Tetragonal VCo2PdN from first principles

This crystal was modelled from FeCo2PdN (P4/mmm) by replacing Fe by V.

How was it computed?
VASP relaxed the cell in r2SCAN, with PBE PAW potentials (N, V_sv, Co, Pd), a 520 eV cutoff, Gaussian smearing of 0.1 eV. A copy was also relaxed with PBEsol (VASP) and the machine-learned potential PET-OMat-S.

Computing times, on virtual CPUs of a shared Intel Xeon server
Method | k-points | One run
r2SCAN (VASP) | 10×10×9 | not given
r2SCAN (GPAW) | 10×10×9 | 11 min on 8 CPUs
PBEsol (VASP) | 10×10×9 | not given
MGGAC (VASP) | 10×10×9 | not given
RPA@PBEsol (VASP) | n/a | not given
PET-OMat-S | n/a | under 1 s on 1 CPU
PBEsol+DMFT (w2dynamics) | 16×16×16 | not given
One run is the wall time to compute the 5-atom cell from scratch, at fixed geometry with those k-points, plus any analysis of its bands, orbitals and charges, which differs between methods. The RPA's time for a cell covers about twenty starts of its program, on the primitive cell and several k-meshes, which count as one run. DMFT's k-points and times are for primitive cells, which can have fewer atoms, and one run covers its bands and all the iterations of its loop.

r2SCAN tends to overstate a metal's moments. The density of states is a broadened average over interpolated bands, and can be 20% or more from the value at the Fermi level itself. Bulk VCo2PdN was computed with parallel spins. At its relaxed geometry under PBEsol, the lower of two antiparallel starts ends about 30 meV per magnetic atom higher, and no other order was tried. That test may not hold for r2SCAN, which finds much larger moments.

Where are the atoms?
The crystal is tetragonal (P4/mmm). Its primitive cell in POSCAR format:
VCo2PdN
1.0
3.8098 0 0
0 3.8098 0
0 0 3.8886
N V Co Pd
1 1 2 1
Direct
0 0 0.5
0 0 0
0 0.5 0.5
0.5 0 0.5
0.5 0.5 0

What does the calculation predict?
Property | r2SCAN | PBEsol | PET-OMat-S
Formation energy (eV/atom) | −0.290 | −0.332 | −0.268
Spin moment per atom (μB) | 0.81 | 0.31 | n/a
Volume per atom (Å³) | 11.29 | 10.78 | 11.26
Bulk modulus (GPa) | n/a | n/a | 187
Density of states at E_F (states/eV per atom) | 0.71 | 1.14 | n/a

It has no band gap in r2SCAN, and the states at the Fermi level are mainly Co d and V d. The hybrid HSE06 in the program VASP has no result, as it failed a test of convergence. Dynamical mean-field theory (PBEsol+DMFT in w2dynamics; U = 8.1 eV and J = 0.88 eV on Co d; U = 5.2 eV and J = 0.7 eV on Pd d; U = 5.8 eV and J = 0.64 eV on V d; a static U of 6 eV on N p) describes the paramagnet at 600 K. Such results depend on U and J, and some true Mott insulators stay metals. The paramagnet is a Fermi liquid. It has a mass enhancement of 2.0 and no large unscreened d moment.

What is known of its stability?
At 0 K, PET-OMat-S finds no imaginary vibration in a supercell of 40 atoms. The RPA's numerical error is about 5 meV per atom in a crystal with a clear gap and 15 in one without (40 in a magnetic metal), or at times three times that, so it doesn't resolve smaller differences. Its formation energies count from magnetic elements whose own energies can be 0.1 to 0.2 eV per atom off. In RPA@PBEsol (VASP), at the r2SCAN geometry and so with some strain energy, this crystal's formation energy from the elements is −0.219 eV/atom.